Relaxed structures: CdZn4Te5

Films of CdZn4Te5 with (100) faces were cut to different thicknesses. Each has the bulk's composition, and bare surfaces. Indices refer to the conventional cell of the ordered crystal (I-4m2). On the cubic axes of the simpler crystal in which Zn and Cd aren't told apart, (100) is of the type {110}. The in-plane lattice was held at the bulk's, and all atoms relaxed.

The (100) surface of CdZn4Te5 (I-4m2), 4.4 Å film, relaxed in PBE (Quantum ESPRESSO):
20
Lattice="4.4277 0 0 0 31.3689 0 0 0 15.2153" pbc="T T F"
Te 0 1.536 6.189
Te 0 13.719 6.233
Te 0 7.606 6.331
Te 0 20.197 6.272
Te 0 26.389 6.277
Zn 2.214 12.669 7.238
Zn 2.214 25.299 7.237
Cd 2.214 0.237 7.287
Zn 2.214 6.525 7.3
Zn 2.214 19.139 7.276
Zn 0 3.455 7.939
Cd 0 15.921 7.928
Zn 0 22.21 7.915
Zn 0 9.615 7.979
Zn 0 28.354 7.977
Te 2.214 4.513 8.944
Te 2.214 10.704 8.938
Te 2.214 23.291 8.885
Te 2.214 17.221 9.026
Te 2.214 29.403 8.983

The (100) surface of CdZn4Te5 (I-4m2), 6.6 Å film, relaxed in PBE (Quantum ESPRESSO):
30
Lattice="4.4277 0 0 0 31.3689 0 0 0 17.4306" pbc="T T F"
Te 0 13.916 6.224
Te 0 1.79 6.318
Te 0 7.866 6.36
Te 0 20.432 6.356
Te 0 26.556 6.355
Cd 2.214 0.238 6.944
Zn 2.214 12.693 6.949
Zn 2.214 6.601 7.009
Zn 2.214 19.166 6.998
Zn 2.214 25.294 7.002
Zn 0 2.994 8.715
Te 2.214 4.592 8.715
Zn 0 9.15 8.715
Te 2.214 10.737 8.715
Cd 0 15.329 8.715
Te 2.214 17.17 8.715
Zn 0 21.71 8.715
Te 2.214 23.293 8.715
Zn 0 27.831 8.715
Te 2.214 29.415 8.715
Zn 2.214 6.601 10.421
Zn 2.214 19.166 10.432
Zn 2.214 25.294 10.429
Cd 2.214 0.238 10.487
Zn 2.214 12.693 10.482
Te 0 1.79 11.112
Te 0 7.866 11.07
Te 0 20.432 11.074
Te 0 26.556 11.076
Te 0 13.916 11.207

The (100) surface of CdZn4Te5 (I-4m2), 8.9 Å film, relaxed in PBE (Quantum ESPRESSO):
40
Lattice="4.4277 0 0 0 31.3689 0 0 0 19.6459" pbc="T T F"
Te 0 1.818 6.205
Te 0 13.87 6.19
Te 0 7.868 6.344
Te 0 20.426 6.339
Te 0 26.538 6.281
Cd 2.214 0.338 7.012
Zn 2.214 6.657 7.104
Zn 2.214 12.722 7.052
Zn 2.214 19.229 7.121
Zn 2.214 25.343 7.062
Zn 0 3.108 8.51
Cd 0 15.476 8.523
Zn 0 27.958 8.521
Zn 0 9.246 8.611
Zn 0 21.834 8.588
Te 2.214 29.497 8.721
Te 2.214 4.646 8.788
Te 2.214 10.791 8.835
Te 2.214 23.378 8.794
Te 2.214 17.262 8.857
Te 0 1.578 10.789
Te 0 26.476 10.811
Te 0 7.694 10.852
Te 0 13.813 10.925
Te 0 20.331 10.858
Zn 2.214 24.93 11.035
Zn 2.214 6.15 11.058
Zn 2.214 12.273 11.124
Zn 2.214 18.792 11.136
Cd 2.214 31.161 11.123
Zn 0 3.544 12.525
Zn 0 22.341 12.542
Zn 0 9.659 12.584
Cd 0 16.023 12.634
Zn 0 28.406 12.594
Te 2.214 4.741 13.307
Te 2.214 23.552 13.302
Te 2.214 10.853 13.365
Te 2.214 17.503 13.441
Te 2.214 29.554 13.456
